Relaxed structures: Nb4Al2CN

The amount of Sb in Nb4Al2CN was varied, by putting it in place of one Nb atom (next to 3 C) in cells of 32 and 8 atoms. In each cell the atoms and the lattice relaxed.

Sb substituting for Nb (next to 3 C) in Nb4Al2CN (P-3m1), 6.25% Sb, relaxed in r2SCAN (VASP):
{"group": "P3m1", "cell": {"a": 6.092, "c": 14.409}, "sites": [["Al", "1a", 0, 0, 0.2483], ["Al", "1c", "2/3", "1/3", 0.7493], ["Al", "3d", 0.0035, 0.5017, 0.2479], ["Al", "3d", 0.184, 0.368, 0.7598], ["C", "1b", "1/3", "2/3", 0.4951], ["C", "3d", 0.3372, 0.1686, 0.4921], ["N", "1b", "1/3", "2/3", 0.0019], ["N", "3d", 0.3296, 0.1648, 0.0012], ["Nb", "1a", 0, 0, 0.9044], ["Nb", "1c", "2/3", "1/3", 0.094], ["Nb", "1c", "2/3", "1/3", 0.4], ["Nb", "3d", 0.1662, 0.3323, 0.4065], ["Nb", "3d", 0.1663, 0.3327, 0.0933], ["Nb", "3d", 0.5013, 0.0027, 0.911], ["Nb", "3d", 0.5041, 0.0082, 0.5798], ["Sb", "1a", 0, 0, 0.6318]]}

Sb substituting for Nb (next to 3 C) in Nb4Al2CN (P-3m1), 6.25% Sb, relaxed in PBEsol (VASP):
{"group": "P3m1", "cell": {"a": 6.128, "c": 14.093}, "sites": [["Al", "1a", 0, 0, 0.2473], ["Al", "1c", "2/3", "1/3", 0.7497], ["Al", "3d", 0.0031, 0.5015, 0.2467], ["Al", "3d", 0.183, 0.366, 0.7602], ["C", "1b", "1/3", "2/3", 0.4956], ["C", "3d", 0.337, 0.1685, 0.4934], ["N", "1b", "1/3", "2/3", 0.0016], ["N", "3d", 0.3282, 0.1641, 0.0012], ["Nb", "1a", 0, 0, 0.9084], ["Nb", "1c", "2/3", "1/3", 0.0895], ["Nb", "1c", "2/3", "1/3", 0.4008], ["Nb", "3d", 0.1661, 0.3323, 0.407], ["Nb", "3d", 0.1666, 0.3331, 0.089], ["Nb", "3d", 0.5012, 0.0024, 0.9153], ["Nb", "3d", 0.5036, 0.0072, 0.5809], ["Sb", "1a", 0, 0, 0.6261]]}

Sb substituting for Nb (next to 3 C) in Nb4Al2CN (P-3m1), 25% Sb, relaxed in r2SCAN (VASP):
8
Lattice="1.5593 -2.7008 0 1.5593 2.7008 0 0 0 14.8987" pbc="T T T"
N 1.543 2.487 0.111
Nb 1.543 -1.114 1.357
Al 1.543 0.686 3.572
Nb 1.543 -1.114 5.835
C 1.543 2.487 6.884
Sb 1.543 2.487 9.105
Al 1.543 -1.114 11.6
Nb 1.543 0.686 13.753

Sb substituting for Nb (next to 3 C) in Nb4Al2CN (P-3m1), 25% Sb, relaxed in PBEsol (VASP):
8
Lattice="1.5595 -2.7011 0 1.5595 2.7011 0 0 0 14.7339" pbc="T T T"
N 1.544 2.487 0.117
Nb 1.544 -1.115 1.309
Al 1.544 0.686 3.516
Nb 1.544 -1.115 5.753
C 1.544 2.487 6.796
Sb 1.544 2.487 9
Al 1.544 -1.115 11.498
Nb 1.544 0.686 13.651
